Relaxed structures: Ru

One point defect at a time was put into pure Ru: Ru vacancy; H interstitial. The perfect cell has 27 atoms. Its lattice was held, and the atoms relaxed.

A neutral Ru vacancy in Ru (Fm-3m), 27-atom cell, relaxed in r2SCAN (VASP):
{"group": "Fm-3m", "cell": {"a": 11.372}, "sites": [["Ru", "24e", 0, 0, 0.3324], ["Ru", "32f", 0.1663, 0.1663, 0.3337], ["Ru", "48h", 0, 0.1686, 0.1686]]}

A neutral H interstitial in Ru (Fm-3m), 27-atom cell, relaxed in r2SCAN (VASP):
{"group": "Fm-3m", "cell": {"a": 11.372}, "sites": [["H", "4b", 0, 0, 0.5], ["Ru", "4a", 0, 0, 0], ["Ru", "24e", 0, 0, 0.33], ["Ru", "32f", 0.167, 0.167, 0.333], ["Ru", "48h", 0, 0.1667, 0.1667]]}

A neutral H interstitial in Ru (Fm-3m), 27-atom cell, relaxed in PBEsol (Quantum ESPRESSO):
{"group": "Fm-3m", "cell": {"a": 11.3}, "sites": [["H", "4b", 0, 0, 0.5], ["Ru", "4a", 0, 0, 0], ["Ru", "24e", 0, 0, 0.33], ["Ru", "32f", 0.167, 0.167, 0.333], ["Ru", "48h", 0, 0.1667, 0.1667]]}

A neutral H interstitial in Ru (Fm-3m), 27-atom cell, relaxed in PBE (CP2K):
{"group": "Fm-3m", "cell": {"a": 11.439}, "sites": [["H", "4b", 0, 0, 0.5], ["Ru", "4a", 0, 0, 0], ["Ru", "24e", 0, 0, 0.33], ["Ru", "32f", 0.167, 0.167, 0.333], ["Ru", "48h", 0, 0.1667, 0.1667]]}
